Relaxed structures: In5Al3As8

One point defect at a time was put into In5Al3As8: In-on-As antisite (site 3 of 8); As vacancy (site 8 of 8); In vacancy (site 2 of 5). The perfect cell has 32 atoms. Its lattice was held, and the atoms relaxed.

In5Al3As8 (Pm), relaxed in r2SCAN:
{"group": "Pm", "cell": {"a": 7.278, "b": 4.2, "c": 13.931, "beta": 99.97}, "sites": [["Al", "1a", 0.1874, 0, 0.5624], ["Al", "1a", 0.4355, 0, 0.3149], ["Al", "1a", 0.939, 0, 0.8098], ["As", "1a", 0.2331, 0, 0.7418], ["As", "1a", 0.4833, 0, 0.4959], ["As", "1a", 0.7373, 0, 0.2556], ["As", "1a", 0.9982, 0, 0.9903], ["As", "1b", 0.0174, 0.5, 0.5079], ["As", "1b", 0.2655, 0.5, 0.2557], ["As", "1b", 0.4987, 0.5, 0.9975], ["As", "1b", 0.766, 0.5, 0.7549], ["In", "1a", 0.6893, 0, 0.0632], ["In", "1b", 0.1868, 0.5, 0.0632], ["In", "1b", 0.4342, 0.5, 0.8074], ["In", "1b", 0.6872, 0.5, 0.5625], ["In", "1b", 0.9411, 0.5, 0.317]]}

A neutral In-on-As antisite (site 3 of 8) in In5Al3As8 (Pm), 32-atom cell, relaxed in r2SCAN:
32
Lattice="-7.2785 4.2 -0.004 -7.2785 -4.2 -0.004 4.8598 0 13.7234" pbc="T T T"
In -6.08 -2.076 0.822
In -6.08 2.076 0.822
In -9.69 0 0.86
In -2.408 0 0.857
As -5.967 -2.068 3.431
As -5.967 2.068 3.431
As -9.764 0 3.469
As -2.521 0 3.497
Al -12.145 0 4.092
In -8.453 -2.111 4.322
Al -4.86 0 4.301
In -8.453 2.111 4.322
In 2.194 0 6.671
As -4.92 0 6.808
As -8.35 -2.09 6.954
As -8.35 2.09 6.954
Al -7.234 0 7.726
In -3.594 -2.115 7.791
In -3.594 2.115 7.791
Al -0.171 0 7.895
As -7.371 0 10.18
As -0.142 0 10.306
As -3.513 -2.089 10.408
As -3.513 2.089 10.408
In -6.061 -2.09 11.087
Al -9.675 0 11.127
In -6.061 2.09 11.087
Al -2.437 0 11.179
As -9.677 0 13.589
As -2.434 0 13.592
As -6.057 -2.098 13.687
As -6.057 2.098 13.687

A neutral In-on-As antisite (site 3 of 8) in In5Al3As8 (Pm), 32-atom cell, relaxed in PBEsol:
32
Lattice="-7.254 4.1932 0.0021 -7.254 -4.1932 0.0021 4.8321 0 13.6798" pbc="T T T"
In -6.064 -2.07 0.823
In -6.064 2.07 0.823
In -9.662 0 0.877
In -2.401 0 0.853
As -5.946 -2.065 3.424
As -5.946 2.065 3.424
As -9.723 0 3.478
As -2.51 0 3.483
Al -12.104 0 4.088
In -8.422 -2.113 4.316
Al -4.844 0 4.296
In -8.422 2.113 4.316
In 2.164 0 6.649
As -4.894 0 6.796
As -8.328 -2.086 6.938
As -8.328 2.086 6.938
Al -7.207 0 7.704
In -3.588 -2.122 7.762
In -3.588 2.122 7.762
Al -0.182 0 7.883
As -7.355 0 10.157
As -0.148 0 10.294
As -3.516 -2.088 10.373
As -3.516 2.088 10.373
In -6.051 -2.082 11.062
Al -9.656 0 11.101
Al -2.448 0 11.145
In -6.051 2.082 11.062
As -9.655 0 13.561
As -2.445 0 13.557
As -6.049 -2.093 13.656
As -6.049 2.093 13.656

A neutral As vacancy (site 8 of 8) in In5Al3As8 (Pm), 32-atom cell, spin-polarized, relaxed in r2SCAN:
31
Lattice="-7.2785 4.2 -0.004 -7.2785 -4.2 -0.004 4.8598 0 13.7234" pbc="T T T"
In -9.683 -0.044 0.841
In -2.404 0.044 0.845
In -5.925 2.1 0.843
In -6.02 -2.1 0.858
As -6 -2.1 3.503
As -9.848 -0.01 3.487
As -2.57 0.01 3.491
As -6.004 2.1 3.543
Al -12.183 0.008 4.344
Al -4.905 -0.008 4.348
In -8.509 -2.1 4.355
In -8.556 2.1 4.398
As -5.036 -0.034 6.835
As 2.242 0.034 6.839
As -8.431 -2.1 6.973
As -1.337 -2.1 7.068
In -3.709 2.1 7.628
Al -7.366 0.048 7.699
Al -0.087 -0.048 7.703
In -3.864 -2.1 8.145
As -7.31 -0.062 10.163
As -0.031 0.062 10.167
As -3.609 2.1 10.294
In -5.576 -2.1 10.695
In -6.15 2.1 11.106
Al -9.517 -0.278 11.166
Al -2.238 0.278 11.17
As -5.945 -2.1 13.42
As -9.646 -0.013 13.588
As -2.367 0.013 13.592
As -6.01 2.1 13.698

A neutral As vacancy (site 8 of 8) in In5Al3As8 (Pm), 32-atom cell, spin-polarized, relaxed in PBEsol:
31
Lattice="-7.254 4.1932 0.0021 -7.254 -4.1932 0.0021 4.8321 0 13.6798" pbc="T T T"
In -9.665 -0.055 0.846
In -2.411 0.055 0.844
In -5.923 2.097 0.844
In -5.997 -2.097 0.861
As -5.985 -2.097 3.496
As -9.814 -0.013 3.482
As -2.56 0.013 3.48
As -5.99 2.097 3.544
Al -12.143 0.013 4.341
Al -4.889 -0.013 4.339
In -8.481 -2.097 4.351
In -8.534 2.097 4.385
As -5.011 -0.041 6.828
As 2.243 0.041 6.825
As -8.402 -2.097 6.961
As -1.352 -2.097 7.042
In -3.697 2.097 7.599
Al -0.091 -0.053 7.672
Al -7.345 0.053 7.674
In -3.851 -2.097 8.145
As -7.283 -0.063 10.136
As -0.029 0.063 10.134
As -3.618 2.097 10.256
In -5.567 -2.097 10.666
Al -9.479 -0.294 11.149
Al -2.225 0.294 11.147
In -6.146 2.097 11.086
As -5.959 -2.097 13.372
As -9.636 -0.006 13.565
As -2.382 0.006 13.562
As -5.997 2.097 13.669

A neutral In vacancy (site 2 of 5) in In5Al3As8 (Pm), 32-atom cell, spin-polarized, relaxed in r2SCAN:
31
Lattice="-7.2785 4.2 -0.004 -7.2785 -4.2 -0.004 4.8598 0 13.7234" pbc="T T T"
As -4.023 -2.1 0.102
In -2.413 -0.072 0.773
In -9.691 0.072 0.769
In -6.125 2.1 0.781
As -9.779 0.005 3.438
As -2.501 -0.005 3.442
As -5.945 2.1 3.45
As -5.907 -2.1 3.591
In -8.457 -2.1 4.28
Al -12.099 -0.035 4.29
Al -4.82 0.035 4.294
In -8.447 2.1 4.319
As -4.944 0.005 6.793
As 2.334 -0.005 6.797
As -8.376 -2.1 6.938
As -8.373 2.1 6.942
In -3.625 -2.1 7.713
Al -7.265 0.004 7.702
Al 0.014 -0.004 7.706
In -3.628 2.1 7.767
As -7.384 0.006 10.169
As -0.105 -0.006 10.173
As -3.533 -2.1 10.349
As -3.57 2.1 10.425
In -6.079 -2.1 11.072
Al -9.679 0.01 11.161
Al -2.401 -0.01 11.165
In -6.126 2.1 11.21
As -2.314 -4.02 13.64
As -2.314 -0.18 13.64
As -6.062 -2.1 13.682

A neutral In vacancy (site 2 of 5) in In5Al3As8 (Pm), 32-atom cell, spin-polarized, relaxed in PBEsol:
31
Lattice="-7.254 4.1932 0.0021 -7.254 -4.1932 0.0021 4.8321 0 13.6798" pbc="T T T"
As -4.105 -2.097 0.172
In -2.401 -0.089 0.784
In -9.655 0.089 0.786
In -6.141 2.097 0.779
As -5.853 -2.097 3.358
As -9.731 -0.011 3.444
As -2.477 0.011 3.442
As -5.915 2.097 3.439
In -8.34 -2.097 4.242
Al -12.075 0.005 4.256
Al -4.821 -0.005 4.254
In -8.413 2.097 4.302
As -4.931 -0.001 6.766
As 2.323 0.001 6.764
As -8.355 -2.097 6.916
As -8.355 2.097 6.928
In -3.623 -2.097 7.695
Al -7.245 0.004 7.687
Al 0.009 -0.004 7.685
In -3.63 2.097 7.741
As -7.374 0.005 10.163
As -0.12 -0.005 10.161
As -3.534 -2.097 10.33
As -3.587 2.097 10.417
In -6.071 -2.097 11.062
Al -9.666 0.009 11.167
Al -2.412 -0.009 11.165
In -6.139 2.097 11.222
As -2.288 -3.953 13.643
As -2.288 -0.24 13.643
As 1.193 2.097 13.666
